Relaxed structures: SrCaRu2O6

Biaxial strain was applied to SrCaRu2O6 in the (001) plane. Positive strain is tensile. The atoms and the rest of the lattice relaxed, so that the only stress is the imposed one.

SrCaRu2O6 (I-42m), -0.5% biaxial strain in the (001) plane, spin-polarized, relaxed in PBE (GPAW):
{"group": "I-42m", "cell": {"a": 5.461, "c": 8.021}, "sites": [["Ca", "2a", 0, 0, 0], ["O", "4c", 0, 0.5, 0], ["O", "8i", 0.19, 0.19, 0.2385], ["Ru", "4d", 0, 0.5, 0.25], ["Sr", "2b", 0, 0, 0.5]]}

SrCaRu2O6 (I-42m), +0.5% biaxial strain in the (001) plane, spin-polarized, relaxed in PBE (GPAW):
{"group": "I-42m", "cell": {"a": 5.516, "c": 7.961}, "sites": [["Ca", "2a", 0, 0, 0], ["O", "4c", 0, 0.5, 0], ["O", "8i", 0.1923, 0.1923, 0.2384], ["Ru", "4d", 0, 0.5, 0.25], ["Sr", "2b", 0, 0, 0.5]]}

SrCaRu2O6 (I-42m), +1% biaxial strain in the (001) plane, spin-polarized, relaxed in PBE (GPAW):
{"group": "I-42m", "cell": {"a": 5.544, "c": 7.932}, "sites": [["Ca", "2a", 0, 0, 0], ["O", "4c", 0, 0.5, 0], ["O", "8i", 0.1934, 0.1934, 0.2384], ["Ru", "4d", 0, 0.5, 0.25], ["Sr", "2b", 0, 0, 0.5]]}

SrCaRu2O6 (I-42m), +1% biaxial strain in the (001) plane, other dimensions held, spin-polarized, relaxed in PBE (GPAW):
{"group": "I-42m", "cell": {"a": 5.544, "c": 7.991}, "sites": [["Ca", "2a", 0, 0, 0], ["O", "4c", 0, 0.5, 0], ["O", "8i", 0.1929, 0.1929, 0.2384], ["Ru", "4d", 0, 0.5, 0.25], ["Sr", "2b", 0, 0, 0.5]]}
